Relaxed structures: Zr2TiMoN4

Biaxial strain was applied to Zr2TiMoN4 in the (001) plane. Positive strain is tensile. The atoms and the rest of the lattice relaxed, so that the only stress is the imposed one.

Zr2TiMoN4 (I-4m2), unstable to distortion according to a learned potential, relaxed in PBEsol:
{"group": "I-4m2", "cell": {"a": 4.425, "c": 8.755}, "sites": [["Mo", "2a", 0, 0, 0], ["N", "4e", 0, 0, 0.2494], ["N", "4f", 0, 0.5, 0.5084], ["Ti", "2d", 0, 0.5, 0.75], ["Zr", "2b", 0, 0, 0.5], ["Zr", "2c", 0, 0.5, 0.25]]}

Zr2TiMoN4 (I-4m2), -2% biaxial strain in the (001) plane, relaxed in r2SCAN:
{"group": "I-4m2", "cell": {"a": 4.372, "c": 8.895}, "sites": [["Mo", "2a", 0, 0, 0], ["N", "4e", 0, 0, 0.2513], ["N", "4f", 0, 0.5, 0.5086], ["Ti", "2d", 0, 0.5, 0.75], ["Zr", "2b", 0, 0, 0.5], ["Zr", "2c", 0, 0.5, 0.25]]}

Zr2TiMoN4 (I-4m2), -2% biaxial strain in the (001) plane, relaxed in PBEsol:
{"group": "I-4m2", "cell": {"a": 4.336, "c": 8.825}, "sites": [["Mo", "2a", 0, 0, 0], ["N", "4e", 0, 0, 0.2494], ["N", "4f", 0, 0.5, 0.5083], ["Ti", "2d", 0, 0.5, 0.75], ["Zr", "2b", 0, 0, 0.5], ["Zr", "2c", 0, 0.5, 0.25]]}

Zr2TiMoN4 (I-4m2), -1% biaxial strain in the (001) plane, relaxed in r2SCAN:
{"group": "I-4m2", "cell": {"a": 4.416, "c": 8.855}, "sites": [["Mo", "2a", 0, 0, 0], ["N", "4e", 0, 0, 0.2512], ["N", "4f", 0, 0.5, 0.5085], ["Ti", "2d", 0, 0.5, 0.75], ["Zr", "2b", 0, 0, 0.5], ["Zr", "2c", 0, 0.5, 0.25]]}

Zr2TiMoN4 (I-4m2), -1% biaxial strain in the (001) plane, relaxed in PBEsol:
{"group": "I-4m2", "cell": {"a": 4.38, "c": 8.789}, "sites": [["Mo", "2a", 0, 0, 0], ["N", "4e", 0, 0, 0.2494], ["N", "4f", 0, 0.5, 0.5084], ["Ti", "2d", 0, 0.5, 0.75], ["Zr", "2b", 0, 0, 0.5], ["Zr", "2c", 0, 0.5, 0.25]]}

Zr2TiMoN4 (I-4m2), +1% biaxial strain in the (001) plane, relaxed in r2SCAN:
{"group": "I-4m2", "cell": {"a": 4.505, "c": 8.78}, "sites": [["Mo", "2a", 0, 0, 0], ["N", "4e", 0, 0, 0.2511], ["N", "4f", 0, 0.5, 0.5084], ["Ti", "2d", 0, 0.5, 0.75], ["Zr", "2b", 0, 0, 0.5], ["Zr", "2c", 0, 0.5, 0.25]]}

Zr2TiMoN4 (I-4m2), +1% biaxial strain in the (001) plane, relaxed in PBEsol:
{"group": "I-4m2", "cell": {"a": 4.469, "c": 8.723}, "sites": [["Mo", "2a", 0, 0, 0], ["N", "4e", 0, 0, 0.2493], ["N", "4f", 0, 0.5, 0.5083], ["Ti", "2d", 0, 0.5, 0.75], ["Zr", "2b", 0, 0, 0.5], ["Zr", "2c", 0, 0.5, 0.25]]}

Zr2TiMoN4 (I-4m2), +2% biaxial strain in the (001) plane, relaxed in r2SCAN:
{"group": "I-4m2", "cell": {"a": 4.55, "c": 8.745}, "sites": [["Mo", "2a", 0, 0, 0], ["N", "4e", 0, 0, 0.2511], ["N", "4f", 0, 0.5, 0.5084], ["Ti", "2d", 0, 0.5, 0.75], ["Zr", "2b", 0, 0, 0.5], ["Zr", "2c", 0, 0.5, 0.25]]}

Zr2TiMoN4 (I-4m2), +2% biaxial strain in the (001) plane, relaxed in PBEsol:
{"group": "I-4m2", "cell": {"a": 4.513, "c": 8.691}, "sites": [["Mo", "2a", 0, 0, 0], ["N", "4e", 0, 0, 0.2492], ["N", "4f", 0, 0.5, 0.5083], ["Ti", "2d", 0, 0.5, 0.75], ["Zr", "2b", 0, 0, 0.5], ["Zr", "2c", 0, 0.5, 0.25]]}

Zr2TiMoN4 (I-4m2), +2% biaxial strain in the (001) plane, other dimensions held, relaxed in r2SCAN:
{"group": "I-4m2", "cell": {"a": 4.55, "c": 8.817}, "sites": [["Mo", "2a", 0, 0, 0], ["N", "4e", 0, 0, 0.2514], ["N", "4f", 0, 0.5, 0.5083], ["Ti", "2d", 0, 0.5, 0.75], ["Zr", "2b", 0, 0, 0.5], ["Zr", "2c", 0, 0.5, 0.25]]}

Zr2TiMoN4 (I-4m2), +2% biaxial strain in the (001) plane, other dimensions held, relaxed in PBEsol:
{"group": "I-4m2", "cell": {"a": 4.513, "c": 8.755}, "sites": [["Mo", "2a", 0, 0, 0], ["N", "4e", 0, 0, 0.2494], ["N", "4f", 0, 0.5, 0.5082], ["Ti", "2d", 0, 0.5, 0.75], ["Zr", "2b", 0, 0, 0.5], ["Zr", "2c", 0, 0.5, 0.25]]}
